Tetragonal YIr4Ga6 from first principles

The starting structure is a calculated one from the Alexandria database (agm003661522).

How was it computed?
We optimised the atoms and lattice with plane-wave r2SCAN in our DFT code, keeping the symmetry. We then ran the hybrid HSE06 (our DFT code) on the result. For comparison we relaxed it with PBEsol (our DFT code).

Computing times, on virtual CPUs of a shared AMD EPYC server
Method | k-points | One run
r2SCAN (our DFT code) | 7×7×7 | 2 min on 1 CPU
r2SCAN (GPAW) | 7×7×7 | not given
PBEsol (our DFT code) | 7×7×7 | 61 s on 1 CPU
MS0 (VASP) | 7×7×7 | not given
r2SCAN+SOC (our DFT code) | 7×7×7 | 1.8 min on 2 CPUs
HSE06 (our DFT code) | 7×7×7 | 79 s on 12 CPUs
HISS (our DFT code) | 7×7×7 | 73 s on 12 CPUs
One run is the wall time to compute the 11-atom cell from scratch, at fixed geometry with those k-points, plus any analysis of its bands, orbitals and charges, which differs between methods.

HSE06 tends to make a metal's bands too wide and its moments too large, so a GGA is often nearer to measurement. The density of states is a broadened average over interpolated bands, and can be 20% or more from the value at the Fermi level itself.

What does the calculation predict?
Method | Formation energy (eV/atom) | Volume per atom (Å³) | Bulk modulus (GPa) | Density of states within 0.4 eV of E_F (states/eV per atom)
r2SCAN | −0.576 | 17.89 | n/a | 0.51
HSE06 | n/a | n/a | n/a | 0.44
PBEsol | −0.496 | 17.70 | 151 | 0.53

It has no band gap in r2SCAN, and the states at the Fermi level are mainly Ga p and Ir d. It has none in HSE06 or HISS either.

What is known of its stability?
At 0 K, PBEsol finds no imaginary vibration at the zone centre.

Where are the atoms?
The crystal is tetragonal (I-42m). Its primitive cell in JSON:
{"lattice_angstrom": [[-3.2642, 3.2642, 4.6176], [3.2642, -3.2642, 4.6176], [3.2642, 3.2642, -4.6176]], "species": ["Ga", "Ga", "Ga", "Ga", "Ga", "Ga", "Y", "Ir", "Ir", "Ir", "Ir"], "fractional": [[0.0, 0.5, 0.5], [0.5, 0.0, 0.5], [0.5289, 0.876, 0.0], [0.124, 0.124, 0.6529], [0.876, 0.5289, 0.0], [0.4711, 0.4711, 0.3471], [0.0, 0.0, 0.0], [0.2369, 0.6032, 0.0], [0.3968, 0.3968, 0.6336], [0.6032, 0.2369, 0.0], [0.7631, 0.7631, 0.3664]]}